Relaxed structures: Ni3Au4

In Ni3Au4, the spins of the Ni atoms were started parallel, alternating in sign from one plane of Ni to the next, or absent. Indices refer to the conventional cell of the ordered crystal (Cm). On the tetragonal axes of the simpler crystal in which Ni and Au aren't told apart, (010) is of the type {100}. The atoms, the lattice and the sizes of the moments relaxed in each state.

Ni3Au4 (Cm), spins ferromagnetic, relaxed in WC (SIESTA):
{"group": "Cm", "cell": {"a": 9.506, "b": 2.836, "c": 7.521, "beta": 91.72}, "sites": [["Au", "2a", 0.0197, 0, 0.0136], ["Au", "2a", 0.0544, 0.5, 0.6757], ["Au", "2a", 0.2857, 0, 0.861], ["Au", "2a", 0.4309, 0, 0.3132], ["Ni", "2a", 0.1568, 0, 0.4065], ["Ni", "2a", 0.2271, 0.5, 0.1623], ["Ni", "2a", 0.3255, 0.5, 0.5676]]}

Ni3Au4 (Cm), no spin, relaxed in PBEsol (VASP):
{"group": "Cm", "cell": {"a": 9.318, "b": 2.79, "c": 7.632, "beta": 90.05}, "sites": [["Au", "2a", 0.0157, 0, 0.014], ["Au", "2a", 0.0555, 0.5, 0.6761], ["Au", "2a", 0.2842, 0, 0.8591], ["Au", "2a", 0.432, 0, 0.3144], ["Ni", "2a", 0.1581, 0, 0.4079], ["Ni", "2a", 0.2264, 0.5, 0.1587], ["Ni", "2a", 0.3282, 0.5, 0.5698]]}

Ni3Au4 (Cm), no spin, relaxed in WC (SIESTA):
{"group": "Cm", "cell": {"a": 9.483, "b": 2.856, "c": 7.477, "beta": 91.96}, "sites": [["Au", "2a", 0.0199, 0, 0.0141], ["Au", "2a", 0.0548, 0.5, 0.6757], ["Au", "2a", 0.286, 0, 0.861], ["Au", "2a", 0.4301, 0, 0.3132], ["Ni", "2a", 0.1562, 0, 0.4062], ["Ni", "2a", 0.2269, 0.5, 0.162], ["Ni", "2a", 0.3261, 0.5, 0.5678]]}
